MgCdZnSnS4 (I-4)

MgCdZnSnS4 was derived from MgCdHg2S4 (I-42m) by replacing 50% of the Hg by Zn in an ordered pattern, then replacing Hg by Sn.

Structure relaxed by HSE06 in the program VASP. Relaxed separately: r2SCAN (VASP), the machine-learned potential PET-OMAD-S and PBEsol (GPAW).

Computing times, on virtual CPUs of a shared AMD EPYC server
Method | k-points | One run
HSE06 (VASP) | 3×3×3 | not given
PBEsol (GPAW) | 7×7×7 | 2.8 min on 6 CPUs
r2SCAN (VASP) | 7×7×7 | not given
PET-OMAD-S | n/a | under 1 s on 1 CPU
One run is the wall time to compute the 8-atom cell from scratch, at fixed geometry with those k-points, plus any analysis of its bands, orbitals and charges, which differs between methods. Semilocal runs correct the energies, forces and stresses of HSE06 (VASP) for a coarse k-mesh, and a single run's time leaves them out.

The formation energy's elemental references include the S8 molecule. The HSE06 k-mesh is coarse, which can put its gap about 0.05 eV off.

Band gap (eV): HSE06 gives 1.66, r2SCAN gives 1.18, PBEsol gives 0.86
Formation energy (eV/atom): HSE06 gives −0.784, r2SCAN gives −0.848, PET-OMAD-S gives −0.721, PBEsol gives −0.723
Volume per atom (Å³): HSE06 gives 25.03, r2SCAN gives 24.80, PET-OMAD-S gives 24.33, PBEsol gives 24.30
Harmonic-mean electron mass (m_e): r2SCAN gives 0.536
Harmonic-mean hole mass (m_e): r2SCAN gives 0.72

In HSE06 the gap is indirect.

At 0 K, PET-OMAD-S finds it unstable against strain.

The crystal is tetragonal (I-4). Its primitive cell in extended XYZ format, in Å:
8
Lattice="-2.981 2.981 5.6325 2.981 -2.981 5.6325 2.981 2.981 -5.6325" pbc="T T T"
Mg 0 0 0
S -1.351 1.719 6.982
S 1.719 1.351 4.283
S 4.332 1.262 1.35
S 1.262 1.63 -1.35
Cd 0 0 5.632
Zn 2.981 0 2.816
Sn 0 2.981 2.816

Mg has 4 S at 2.46 Å; Zn has 4 S at 2.36 Å; Cd has 4 S at 2.57 Å.